Relaxed structures: WS2

Sheets with different numbers of (0001) layers were taken from layered WS2, stacked as in the bulk. Each sheet stands free in vacuum, and its atoms and in-plane lattice relaxed.

A sheet of WS2 (R3m), 4 layers, relaxed in r2SCAN+D3(BJ) (VASP):
12
Lattice="3.1707 0 0 -1.5854 2.7459 0 0 0 34.6956" pbc="T T F"
S 0 1.831 6.469
W 0 0 8.031
S 0 1.831 9.592
S 0 0 12.683
W 1.585 0.915 14.243
S 0 0 15.804
S 1.585 0.915 18.89
W 0 1.831 20.45
S 1.585 0.915 22.011
S 0 1.831 25.105
W 0 0 26.665
S 0 1.831 28.228

A sheet of WS2 (R3m), 4 layers, relaxed in rev-vdW-DF2 (Quantum ESPRESSO):
12
Lattice="3.1727 0 0 -1.5863 2.7476 0 0 0 34.6956" pbc="T T F"
S 0 1.832 6.461
W 0 0 8.037
S 0 1.832 9.614
S 0 0 12.667
W 1.586 0.916 14.244
S 0 0 15.821
S 1.586 0.916 18.875
W 0 1.832 20.451
S 1.586 0.916 22.029
S 0 1.832 25.081
W 0 0 26.658
S 0 1.832 28.234
